Relaxed structures: BeO

In BeO, every Be atom was replaced by Mg or Zn. Each began in the structure of BeO, and the atoms and the lattice relaxed within its symmetry.

BeO (P42/mnm), relaxed in PBEsol+D3(BJ) (GPAW):
{"group": "P4_2/mnm", "cell": {"a": 4.611, "c": 2.696}, "sites": [["Be", "4f", 0.1734, 0.1734, 0], ["O", "4g", 0.1889, 0.8111, 0]]}

BeO (P42/mnm), relaxed in rSCAN (VASP):
{"group": "P4_2/mnm", "cell": {"a": 4.599, "c": 2.679}, "sites": [["Be", "4f", 0.1735, 0.1735, 0], ["O", "4g", 0.1889, 0.8111, 0]]}

ZnO (P42/mnm), relaxed in r2SCAN (VASP):
{"group": "P4_2/mnm", "cell": {"a": 5.53, "c": 3.25}, "sites": [["O", "4g", 0.1828, 0.8172, 0], ["Zn", "4f", 0.1809, 0.1809, 0]]}

ZnO (P42/mnm), relaxed in rSCAN (VASP):
{"group": "P4_2/mnm", "cell": {"a": 5.518, "c": 3.254}, "sites": [["O", "4g", 0.1828, 0.8172, 0], ["Zn", "4f", 0.1815, 0.1815, 0]]}

ZnO (P42/mnm), relaxed in MS-B86bl (VASP):
{"group": "P4_2/mnm", "cell": {"a": 5.599, "c": 3.275}, "sites": [["O", "4g", 0.1842, 0.8158, 0], ["Zn", "4f", 0.178, 0.178, 0]]}
